Relaxed structures: Fe4CoPt5

A uniaxial stress strained Fe4CoPt5 along [100]. Positive strain is tensile. The atoms and the rest of the lattice relaxed, so that the only stress is the imposed one.

Fe4CoPt5 (P4/mmm), -0.75% uniaxial strain along [100], spin-polarized, relaxed in PBEsol:
{"group": "Pmmm", "cell": {"a": 2.655, "b": 2.676, "c": 18.688}, "sites": [["Co", "1a", 0, 0, 0], ["Fe", "2q", 0, 0, 0.199], ["Fe", "2q", 0, 0, 0.3996], ["Pt", "1h", 0.5, 0.5, 0.5], ["Pt", "2t", 0.5, 0.5, 0.0982], ["Pt", "2t", 0.5, 0.5, 0.2992]]}

Fe4CoPt5 (P4/mmm), -1.5% uniaxial strain along [100], spin-polarized, relaxed in PBEsol:
{"group": "Pmmm", "cell": {"a": 2.635, "b": 2.677, "c": 18.751}, "sites": [["Co", "1a", 0, 0, 0], ["Fe", "2q", 0, 0, 0.199], ["Fe", "2q", 0, 0, 0.3996], ["Pt", "1h", 0.5, 0.5, 0.5], ["Pt", "2t", 0.5, 0.5, 0.0982], ["Pt", "2t", 0.5, 0.5, 0.2992]]}

Fe4CoPt5 (P4/mmm), -2.25% uniaxial strain along [100], spin-polarized, relaxed in PBEsol:
{"group": "Pmmm", "cell": {"a": 2.615, "b": 2.678, "c": 18.813}, "sites": [["Co", "1a", 0, 0, 0], ["Fe", "2q", 0, 0, 0.199], ["Fe", "2q", 0, 0, 0.3996], ["Pt", "1h", 0.5, 0.5, 0.5], ["Pt", "2t", 0.5, 0.5, 0.0982], ["Pt", "2t", 0.5, 0.5, 0.2992]]}

Fe4CoPt5 (P4/mmm), -2.25% uniaxial strain along [100], other dimensions held, spin-polarized, relaxed in PBEsol:
{"group": "Pmmm", "cell": {"a": 2.615, "b": 2.676, "c": 18.625}, "sites": [["Co", "1a", 0, 0, 0], ["Fe", "2q", 0, 0, 0.199], ["Fe", "2q", 0, 0, 0.3996], ["Pt", "1h", 0.5, 0.5, 0.5], ["Pt", "2t", 0.5, 0.5, 0.0983], ["Pt", "2t", 0.5, 0.5, 0.2992]]}
